Relaxed structures: MgIr2

In MgIr2, every Ir atom was replaced by Zn or Pd. Each began in the structure of MgIr2, and the atoms and the lattice relaxed within its symmetry.

MgIr2 (Fd-3m), relaxed in PBEsol (our DFT code):
{"group": "Fd-3m", "origin": 2, "cell": {"a": 7.298}, "sites": [["Ir", "16d", 0, 0, 0.5], ["Mg", "8a", 0.125, 0.125, 0.125]]}

MgIr2 (Fd-3m), relaxed in optB86b-vdW (VASP):
{"group": "Fd-3m", "origin": 2, "cell": {"a": 7.344}, "sites": [["Ir", "16d", 0, 0, 0.5], ["Mg", "8a", 0.125, 0.125, 0.125]]}

MgIr2 (Fd-3m), relaxed in r2SCAN+SOC (our DFT code):
{"group": "Fd-3m", "origin": 2, "cell": {"a": 7.321}, "sites": [["Ir", "16d", 0, 0, 0.5], ["Mg", "8a", 0.125, 0.125, 0.125]]}

MgIr2 (Fd-3m), relaxed in MS0 (VASP):
{"group": "Fd-3m", "origin": 2, "cell": {"a": 7.259}, "sites": [["Ir", "16d", 0, 0, 0.5], ["Mg", "8a", 0.125, 0.125, 0.125]]}

MgZn2 (Fd-3m), relaxed in optB86b-vdW (VASP):
{"group": "Fd-3m", "origin": 2, "cell": {"a": 7.31}, "sites": [["Mg", "8a", 0.125, 0.125, 0.125], ["Zn", "16d", 0, 0, 0.5]]}

MgZn2 (Fd-3m), relaxed in r2SCAN+SOC (our DFT code):
{"group": "Fd-3m", "origin": 2, "cell": {"a": 7.274}, "sites": [["Mg", "8a", 0.125, 0.125, 0.125], ["Zn", "16d", 0, 0, 0.5]]}

MgZn2 (Fd-3m), relaxed in MS0 (VASP):
{"group": "Fd-3m", "origin": 2, "cell": {"a": 7.274}, "sites": [["Mg", "8a", 0.125, 0.125, 0.125], ["Zn", "16d", 0, 0, 0.5]]}

MgPd2 (Fd-3m), unstable to distortion according to a learned potential, relaxed in PBEsol (our DFT code):
{"group": "Fd-3m", "origin": 2, "cell": {"a": 7.361}, "sites": [["Mg", "8a", 0.125, 0.125, 0.125], ["Pd", "16d", 0, 0, 0.5]]}

MgPd2 (Fd-3m), unstable to distortion according to a learned potential, relaxed in optB86b-vdW (VASP):
{"group": "Fd-3m", "origin": 2, "cell": {"a": 7.4}, "sites": [["Mg", "8a", 0.125, 0.125, 0.125], ["Pd", "16d", 0, 0, 0.5]]}

MgPd2 (Fd-3m), unstable to distortion according to a learned potential, relaxed in r2SCAN+SOC (our DFT code):
{"group": "Fd-3m", "origin": 2, "cell": {"a": 7.398}, "sites": [["Mg", "8a", 0.125, 0.125, 0.125], ["Pd", "16d", 0, 0, 0.5]]}

MgPd2 (Fd-3m), unstable to distortion according to a learned potential, relaxed in MS0 (VASP):
{"group": "Fd-3m", "origin": 2, "cell": {"a": 7.345}, "sites": [["Mg", "8a", 0.125, 0.125, 0.125], ["Pd", "16d", 0, 0, 0.5]]}
